Crystal record: Ga3Al2As2Sb3 (I-4m2)

The starting structure is that of GaSb (F-43m), with 2/5 of the Ga replaced by Al and 2/5 of the Sb replaced by As in one ordered arrangement.

How was it computed?
We optimised the atoms and lattice with plane-wave HSE06 in VASP, keeping the symmetry. For comparison we relaxed it with r2SCAN (VASP) and the machine-learned potential MACE-MPA-0.

Computing times, on virtual CPUs of a shared Intel Xeon server
Method | k-points | One run
HSE06 (VASP) | 3×3×3 | 5.1 min on 8 CPUs
r2SCAN (VASP) | 6×6×6 | 5.2 min on 1 CPU
HLE17 (VASP) | 6×6×6 | 5.3 min on 1 CPU
MACE-MPA-0 | n/a | under 1 s on 1 CPU
One run is the wall time to compute the 10-atom cell from scratch, at fixed geometry with those k-points, plus any analysis of its bands, orbitals and charges, which differs between methods. Semilocal runs correct the energies, forces and stresses of HSE06 (VASP) for a coarse k-mesh, and a single run's time leaves them out.

Spin-orbit coupling is left out of the properties listed below, though the crystal holds Sb. The HSE06 k-mesh is coarse, which can put its gap about 0.1 eV off.

Where are the atoms?
The crystal is tetragonal (I-4m2). Its primitive cell in extended XYZ format, in Å:
10
Lattice="0 -4.2195 0 -4.2195 0 0 2.1097 -2.1097 -14.8716" pbc="T T T"
Al 0 -4.219 -11.724
Al -2.11 -2.11 -3.147
Ga 0 0 0
Ga 0 -4.219 -5.872
Ga -2.11 -2.11 -9
As -2.11 -4.219 -4.498
As -2.11 -4.219 -10.374
Sb 0 -2.11 -13.307
Sb 0 -2.11 -1.565
Sb 0 -2.11 -7.436

What does the calculation predict?
Property | Method and value
Band gap (eV) | HSE06 gives 0.95, r2SCAN gives 0.56
Formation energy (eV/atom) | HSE06 gives −0.343, r2SCAN gives −0.323, MACE-MPA-0 gives −0.241
Volume per atom (Å³) | HSE06 gives 26.48, r2SCAN gives 26.49, MACE-MPA-0 gives 27.18
Bulk modulus (GPa) | MACE-MPA-0 gives 54

In HSE06 the gap is direct; the valence edge is mainly Sb p. PBEsol in the program VASP disagrees on the band gap, giving 0.17 eV. Local-orbital PBEsol+D3(BJ) in the program SIESTA disagrees on the band gap, giving 0.26 eV.

What is known of its stability?
At 0 K, PBEsol in the program VASP finds no imaginary vibration at the zone centre.